Relaxed structures: Zr3AlN

The amount of Hf in Zr3AlN was varied, by putting it in place of one Zr atom (14-fold site) in cells of 30, 20 and 10 atoms. In each cell the atoms and the lattice relaxed.

Hf substituting for Zr (14-fold site) in Zr3AlN (Cmcm), 5.56% Hf, relaxed in r2SCAN:
{"group": "Amm2", "cell": {"a": 8.974, "b": 10.105, "c": 11.541}, "sites": [["Al", "2a", 0, 0, 0.0805], ["Al", "2b", 0.5, 0, 0.5867], ["Al", "4d", 0, 0.1672, 0.5805], ["Al", "4e", 0.5, 0.164, 0.0867], ["Hf", "2b", 0.5, 0, 0.2899], ["N", "4c", 0.2525, 0, 0.3334], ["N", "8f", 0.2501, 0.1667, 0.8331], ["Zr", "2a", 0, 0, 0.3786], ["Zr", "4c", 0.2074, 0, 0.7061], ["Zr", "4c", 0.2923, 0, 0.9593], ["Zr", "4d", 0, 0.1669, 0.8783], ["Zr", "4e", 0.5, 0.1684, 0.7874], ["Zr", "8f", 0.2078, 0.1663, 0.2067], ["Zr", "8f", 0.2933, 0.1669, 0.4604]]}

Hf substituting for Zr (14-fold site) in Zr3AlN (Cmcm), 5.56% Hf, relaxed in PBEsol:
{"group": "Amm2", "cell": {"a": 8.921, "b": 10.006, "c": 11.456}, "sites": [["Al", "2a", 0, 0, 0.0805], ["Al", "2b", 0.5, 0, 0.5867], ["Al", "4d", 0, 0.1671, 0.5805], ["Al", "4e", 0.5, 0.1646, 0.0866], ["Hf", "2b", 0.5, 0, 0.2909], ["N", "4c", 0.2521, 0, 0.3334], ["N", "8f", 0.25, 0.1667, 0.8332], ["Zr", "2a", 0, 0, 0.3771], ["Zr", "4c", 0.2082, 0, 0.7066], ["Zr", "4c", 0.2917, 0, 0.9591], ["Zr", "4d", 0, 0.1668, 0.877], ["Zr", "4e", 0.5, 0.1682, 0.789], ["Zr", "8f", 0.2084, 0.1664, 0.207], ["Zr", "8f", 0.2925, 0.1669, 0.46]]}

Hf substituting for Zr (14-fold site) in Zr3AlN (Cmcm), 5.56% Hf, relaxed in HSE06:
{"group": "Amm2", "cell": {"a": 8.962, "b": 10.048, "c": 11.516}, "sites": [["Al", "2a", 0, 0, 0.0806], ["Al", "2b", 0.5, 0, 0.5866], ["Al", "4d", 0, 0.167, 0.5807], ["Al", "4e", 0.5, 0.1647, 0.0862], ["Hf", "2b", 0.5, 0, 0.2899], ["N", "4c", 0.2518, 0, 0.3334], ["N", "8f", 0.25, 0.1667, 0.8332], ["Zr", "2a", 0, 0, 0.3781], ["Zr", "4c", 0.2082, 0, 0.7069], ["Zr", "4c", 0.2917, 0, 0.9588], ["Zr", "4d", 0, 0.1668, 0.8779], ["Zr", "4e", 0.5, 0.1685, 0.7882], ["Zr", "8f", 0.2083, 0.1664, 0.2073], ["Zr", "8f", 0.2923, 0.1668, 0.4597]]}

Hf substituting for Zr (14-fold site) in Zr3AlN (Cmcm), 8.33% Hf, relaxed in r2SCAN:
20
Lattice="1.6837 5.7719 0 -6.7347 -0.0001 0 3.3673 0 8.9645" pbc="T T T"
N -3.366 0.004 0.027
Zr -3.37 4.314 0.383
Zr 0.003 4.306 0.394
Hf -3.365 0.511 2.241
Zr -0.002 0.536 2.241
Al -5.031 2.844 2.241
Al -1.703 2.847 2.241
Zr -3.37 4.314 4.099
Zr 0.003 4.306 4.088
N -3.366 0.004 4.456
N 1.683 5.771 4.484
Zr -1.684 1.463 4.863
Zr 1.683 1.465 4.863
Al 0 2.918 6.723
Al 3.367 2.918 6.724
Zr -1.684 5.249 6.719
Zr 1.684 5.249 6.727
Zr -1.684 1.465 8.583
Zr 1.683 1.463 8.584
N 5.05 5.771 8.962

Hf substituting for Zr (14-fold site) in Zr3AlN (Cmcm), 8.33% Hf, relaxed in PBEsol:
20
Lattice="1.6675 5.7241 0 -6.67 0 0 3.335 0 8.9159" pbc="T T T"
N -3.334 0.003 0.022
Zr -3.337 4.279 0.374
Zr 0.002 4.272 0.384
Hf -3.333 0.491 2.229
Zr -0.002 0.513 2.229
Al -4.986 2.824 2.229
Al -1.684 2.826 2.229
Zr -3.337 4.279 4.083
Zr 0.002 4.272 4.074
N -3.334 0.003 4.436
N -0.001 -0.001 4.46
Zr -1.668 1.449 4.83
Zr 1.668 1.451 4.831
Al 0 2.892 6.686
Al 3.335 2.892 6.688
Zr -1.668 5.222 6.683
Zr 1.667 5.222 6.691
Zr 1.667 1.449 8.544
Zr -1.667 1.451 8.543
N 3.334 -0.001 8.914

Hf substituting for Zr (14-fold site) in Zr3AlN (Cmcm), 8.33% Hf, relaxed in HSE06:
20
Lattice="1.6751 5.7548 0 -6.7005 0 0 3.3502 0 8.9595" pbc="T T T"
N -3.35 0.003 0.02
Zr -3.353 4.307 0.371
Zr 0.003 4.3 0.379
Hf -3.348 0.503 2.24
Zr -0.002 0.523 2.24
Al -5.013 2.845 2.24
Al -1.688 2.848 2.24
Zr -3.353 4.307 4.109
Zr 0.003 4.3 4.101
N -3.35 0.003 4.46
N 1.674 5.754 4.482
Zr -1.675 1.451 4.85
Zr 1.675 1.454 4.851
Al 0 2.904 6.719
Al 3.35 2.904 6.72
Zr -1.675 5.241 6.717
Zr 1.675 5.241 6.722
Zr -1.676 1.454 8.588
Zr 1.675 1.451 8.589
N 5.025 5.754 8.957

Hf substituting for Zr (14-fold site) in Zr3AlN (Cmcm), 16.7% Hf, relaxed in r2SCAN:
10
Lattice="-3.3585 0 0 -1.6792 5.7813 0 0 0 -8.9413" pbc="T T T"
N -3.359 0.003 -8.917
Zr -3.358 4.32 -8.546
Hf -3.358 0.519 -6.706
Al -1.679 2.835 -6.706
Zr -3.358 4.32 -4.866
N -3.359 0.003 -4.495
Zr -1.679 1.466 -4.091
Al -3.359 2.93 -2.235
Zr -1.679 5.262 -2.235
Zr -1.679 1.466 -0.38

Hf substituting for Zr (14-fold site) in Zr3AlN (Cmcm), 16.7% Hf, relaxed in PBEsol:
10
Lattice="-3.3269 0 0 -1.6635 5.7372 0 0 0 -8.8926" pbc="T T T"
N -3.327 0.003 -8.874
Zr -3.327 4.289 -8.506
Hf -3.327 0.501 -6.669
Al -1.663 2.817 -6.669
Zr -3.327 4.289 -4.832
N -3.327 0.003 -4.465
Zr -1.663 1.452 -4.075
Al -3.327 2.907 -2.223
Zr -1.663 5.235 -2.223
Zr -1.663 1.452 -0.372

Hf substituting for Zr (14-fold site) in Zr3AlN (Cmcm), 16.7% Hf, relaxed in HSE06:
10
Lattice="-3.3439 0 0 -1.672 5.7657 0 0 0 -8.9353" pbc="T T T"
N -3.344 0.003 -8.918
Zr -3.344 4.314 -8.552
Hf -3.344 0.513 -6.701
Al -1.672 2.838 -6.701
Zr -3.344 4.314 -4.85
N -3.344 0.003 -4.485
Zr -1.672 1.455 -4.093
Al -3.344 2.918 -2.234
Zr -1.672 5.25 -2.234
Zr -1.672 1.455 -0.375
